Computed properties of Ga6P3As2Sb (P-4m2)

Ga6P3As2Sb was modelled from In6P3As2Sb (P-4m2; itself made from In2PAs by substitution) by replacing In by Ga.

The geometry is from r2SCAN (our DFT code, 500 eV cutoff) under symmetry constraints. Single-point runs followed with the hybrid HSE06 (VASP).

Computing times, on virtual CPUs of a shared AMD EPYC server
Method | k-points | One run
r2SCAN (our DFT code) | 7×7×2 | 78 s on 1 CPU
TM (VASP) | 7×7×2 | not given
HISS (our DFT code) | 4×4×1 | 82 s on 1 CPU
HSE06 (VASP) | 4×4×1 | not given
One run is the wall time to compute the 12-atom cell from scratch, at fixed geometry with those k-points, plus any analysis of its bands, orbitals and charges, which differs between methods.

Spin-orbit coupling is left out of the properties listed below, though the crystal holds Sb. The formation energy's elemental references include orthorhombic P. For the thermal conductivity, force constants were fitted to randomly displaced supercells, with k-meshes of their own, for the phonons' Boltzmann equation with three-phonon, four-phonon and isotope scattering. The crystal is perfect, ordered and at its 0 K volume, and conduction and scattering by electrons are left out. With r2SCAN or PBEsol, half of about 90 measured crystals came within a fifth and nine in ten within a factor of 2, not counting the softest and most anharmonic, for which no value is given. A random alloy can conduct several times less than an ordered one, and tens of times less if its masses differ widely. A learned potential lacks long-range dipole forces, and is typically 10 to 25% from DFT.

{"space_group": "P-4m2 (No. 115)", "abc_angstrom": [3.984, 3.984, 16.914], "angles": [90, 90, 90], "sites": [["P", "1a", 0, 0, 0], ["P", "2e", 0, 0, 0.3248], ["As", "2f", 0.5, 0.5, 0.1624], ["Ga", "2g", 0.5, 0, 0.0784], ["Ga", "2g", 0.5, 0, 0.4032], ["Ga", "2g", 0, 0.5, 0.2463], ["Sb", "1c", 0.5, 0.5, 0.5]]}

Method | Band gap (eV) | Formation energy (eV/atom) | Volume per atom (Å³) | Mean lattice thermal conductivity at 300 K (W/(m K))
r2SCAN | 1.00 | −0.417 | 22.37 | 27.7
HSE06 | 1.39 | n/a | n/a | n/a

In r2SCAN the gap is direct; the conduction edge is mainly Ga s and P s. PBEsol in our DFT code disagrees on the band gap, giving 0.55 eV. PBEsol+D3 in the program GPAW disagrees on the band gap, giving 0.57 eV. mBJ in the program VASP has no result, as it failed a test of convergence.

At 0 K, r2SCAN finds no imaginary vibration at the zone centre.